Relaxed structures: PdAuSn8

Films of PdAuSn8 with (010) faces were cut to different thicknesses. Each has the bulk's composition, and bare surfaces. Indices refer to the conventional cell of the ordered crystal (C222). The in-plane lattice was held at the bulk's, and all atoms relaxed.

The (010) surface of PdAuSn8 (C222), 5.8 Å film, relaxed in PBEsol (VASP):
10
Lattice="6.4986 0 0 0 6.4632 0 0 0 15.9709" pbc="T T F"
Sn 1.014 1.076 6.615
Sn 4.336 2.228 6.615
Sn 2.162 4.236 6.615
Sn 5.484 5.387 6.615
Au 3.249 0 7.985
Pd 0 3.232 7.985
Sn 5.484 1.076 9.355
Sn 2.162 2.228 9.356
Sn 4.336 4.236 9.356
Sn 1.014 5.387 9.355

The (010) surface of PdAuSn8 (C222), 11.5 Å film, relaxed in PBEsol (VASP):
20
Lattice="6.4986 0 0 0 6.4632 0 0 0 21.7269" pbc="T T F"
Sn 1.044 1.105 6.607
Sn 4.352 2.188 6.596
Sn 2.147 4.275 6.596
Sn 5.455 5.358 6.607
Au 3.249 0 8.136
Pd 0 3.232 8.1
Sn 5.49 1.07 9.429
Sn 1.008 5.393 9.429
Sn 2.16 2.24 9.457
Sn 4.339 4.223 9.457
Sn 2.16 0.992 12.27
Sn 5.49 2.162 12.298
Sn 1.008 4.302 12.298
Sn 4.339 5.471 12.27
Pd 0 0 13.627
Au 3.249 3.232 13.591
Sn 4.352 1.043 15.131
Sn 1.044 2.127 15.12
Sn 5.455 4.337 15.12
Sn 2.147 5.42 15.131

The (010) surface of PdAuSn8 (C222), 17.3 Å film, relaxed in PBEsol (VASP):
30
Lattice="6.4986 0 0 0 6.4632 0 0 0 27.4829" pbc="T T F"
Sn 1.039 1.104 6.621
Sn 4.349 2.19 6.608
Sn 2.15 4.273 6.608
Sn 5.46 5.359 6.621
Au 3.249 0 8.146
Pd 0 3.232 8.103
Sn 5.487 1.069 9.443
Sn 1.012 5.394 9.443
Sn 2.154 2.244 9.468
Sn 4.344 4.219 9.468
Sn 2.143 1.018 12.275
Sn 5.464 2.139 12.301
Sn 1.035 4.324 12.301
Sn 4.356 5.445 12.275
Pd 0 0 13.741
Au 3.249 3.232 13.741
Sn 4.356 1.018 15.207
Sn 1.035 2.139 15.182
Sn 5.464 4.324 15.182
Sn 2.143 5.445 15.207
Sn 1.012 1.069 18.039
Sn 4.344 2.244 18.015
Sn 2.154 4.219 18.015
Sn 5.487 5.394 18.039
Au 3.249 0 19.337
Pd 0 3.232 19.38
Sn 5.46 1.104 20.862
Sn 2.15 2.19 20.875
Sn 4.349 4.273 20.875
Sn 1.039 5.359 20.862
